Relaxed structures: TlPdF3

One point defect at a time was put into TlPdF3: Pd vacancy; F interstitial. The perfect cell has 40 atoms. Its lattice was held, and the atoms relaxed.

A neutral Pd vacancy in TlPdF3 (Pm-3m), 40-atom cell, relaxed in r2SCAN:
{"group": "Pm-3m", "cell": {"a": 8.546}, "sites": [["F", "6e", 0, 0, 0.2706], ["F", "6f", 0.2523, 0.5, 0.5], ["F", "12h", 0, 0.2543, 0.5], ["Pd", "1b", 0.5, 0.5, 0.5], ["Pd", "3c", 0, 0.5, 0.5], ["Pd", "3d", 0, 0, 0.5], ["Tl", "8g", 0.2394, 0.2394, 0.2394]]}

A neutral Pd vacancy in TlPdF3 (Pm-3m), 40-atom cell, relaxed in PBEsol:
{"group": "Pm-3m", "cell": {"a": 8.507}, "sites": [["F", "6e", 0, 0, 0.2697], ["F", "6f", 0.2512, 0.5, 0.5], ["F", "12h", 0, 0.253, 0.5], ["Pd", "1b", 0.5, 0.5, 0.5], ["Pd", "3c", 0, 0.5, 0.5], ["Pd", "3d", 0, 0, 0.5], ["Tl", "8g", 0.2393, 0.2393, 0.2393]]}

A neutral Pd vacancy in TlPdF3 (Pm-3m), 40-atom cell, relaxed in r2SCAN+SOC:
{"group": "Pm-3m", "cell": {"a": 8.549}, "sites": [["F", "6e", 0, 0, 0.2705], ["F", "6f", 0.2529, 0.5, 0.5], ["F", "12h", 0, 0.2546, 0.5], ["Pd", "1b", 0.5, 0.5, 0.5], ["Pd", "3c", 0, 0.5, 0.5], ["Pd", "3d", 0, 0, 0.5], ["Tl", "8g", 0.2391, 0.2391, 0.2391]]}

A neutral F interstitial in TlPdF3 (Pm-3m), 40-atom cell, relaxed in r2SCAN:
{"group": "P4/mmm", "cell": {"a": 8.546, "c": 8.546}, "sites": [["F", "1c", 0.5, 0.5, 0], ["F", "4l", 0, 0.2455, 0], ["F", "4m", 0, 0.2458, 0.5], ["F", "4n", 0.2063, 0.5, 0], ["F", "4o", 0.238, 0.5, 0.5], ["F", "8r", 0.2478, 0.2478, 0.2476], ["Pd", "4j", 0.2501, 0.2501, 0], ["Pd", "4k", 0.2493, 0.2493, 0.5], ["Tl", "2g", 0, 0, 0.2486], ["Tl", "2h", 0.5, 0.5, 0.2686], ["Tl", "4i", 0, 0.5, 0.2479]]}

A neutral F interstitial in TlPdF3 (Pm-3m), 40-atom cell, relaxed in PBEsol:
{"group": "P4/mmm", "cell": {"a": 8.507, "c": 8.507}, "sites": [["F", "1c", 0.5, 0.5, 0], ["F", "4l", 0, 0.2443, 0], ["F", "4m", 0, 0.2456, 0.5], ["F", "4n", 0.2054, 0.5, 0], ["F", "4o", 0.2374, 0.5, 0.5], ["F", "8r", 0.2481, 0.2481, 0.2489], ["Pd", "4j", 0.2504, 0.2504, 0], ["Pd", "4k", 0.2493, 0.2493, 0.5], ["Tl", "2g", 0, 0, 0.2478], ["Tl", "2h", 0.5, 0.5, 0.2703], ["Tl", "4i", 0, 0.5, 0.2482]]}

A neutral F interstitial in TlPdF3 (Pm-3m), 40-atom cell, relaxed in r2SCAN+SOC:
{"group": "P4/mmm", "cell": {"a": 8.549, "c": 8.549}, "sites": [["F", "1c", 0.5, 0.5, 0], ["F", "4l", 0, 0.2455, 0], ["F", "4m", 0, 0.2457, 0.5], ["F", "4n", 0.206, 0.5, 0], ["F", "4o", 0.2382, 0.5, 0.5], ["F", "8r", 0.2478, 0.2478, 0.2475], ["Pd", "4j", 0.25, 0.25, 0], ["Pd", "4k", 0.2493, 0.2493, 0.5], ["Tl", "2g", 0, 0, 0.2488], ["Tl", "2h", 0.5, 0.5, 0.2679], ["Tl", "4i", 0, 0.5, 0.2474]]}
